Computed properties of Ba3SrPt8Ge2Sb6 (Fmm2)

Ba3SrPt8Ge2Sb6 was modelled from Ba2Pt4GeSb3 (P-4m2) by replacing 25% of the Ba by Sr in an ordered pattern.

Method
VASP relaxed the cell in r2SCAN, with PBE PAW potentials (Ge_d, Sr_sv, Sb, Ba_sv_GW, Pt), a 520 eV cutoff, Gaussian smearing of 0.1 eV. A copy was also relaxed with PBEsol (VASP) and the machine-learned potential SevenNet-l3i5.

Computing times, on virtual CPUs of a shared Intel Xeon server
Method | k-points | One run
r2SCAN (VASP) | 5×5×5 | 4.2 min on 16 CPUs
PBEsol (VASP) | 5×5×5 | 3 min on 12 CPUs
SevenNet-l3i5 | n/a | under 1 s on 1 CPU
One run is the wall time to compute the 20-atom cell from scratch, at fixed geometry with those k-points, plus any analysis of its bands, orbitals and charges, which differs between methods.

A machine-learned potential finds that this structure, once disturbed, distorts and gains at least 9 meV per atom. The density of states is a broadened average over interpolated bands, and can be 20% or more from the value at the Fermi level itself.

Structure
The crystal is orthorhombic, Fmm2 (No. 42), with a = 9.387 Å, b = 9.399 Å, c = 21.052 Å. Its sites are Ge 8c (0, 0.251, 0.0010); Sb 8d (0.253, 0, 0.0011), 4a (0, 0, 0.3080), 4a (0, 0, 0.8186), 8b (1/4, 1/4, 0.1858); Sr 4a (0, 0, 0.6239); Ba 4a (0, 0, 0.1251), 8b (1/4, 1/4, 0.3760); Pt 8d (0.262, 0, 0.2483), 8c (0, 0.261, 0.2487), 4a (0, 0, 0.4407), 4a (0, 0, 0.9460), 8b (1/4, 1/4, 0.0580).

Properties
Property | Method and value
Formation energy (eV/atom) | r2SCAN gives −0.873, PBEsol gives −0.802, SevenNet-l3i5 gives −0.801
Volume per atom (Å³) | r2SCAN gives 23.22, PBEsol gives 22.63, SevenNet-l3i5 gives 23.96
Density of states within 0.4 eV of E_F (states/eV per atom) | r2SCAN gives 0.46, PBEsol gives 0.49

It has no band gap in r2SCAN.

Stability
At 0 K, SevenNet-l3i5 finds it unstable, with imaginary vibration at the zone centre (down to 29i cm⁻¹).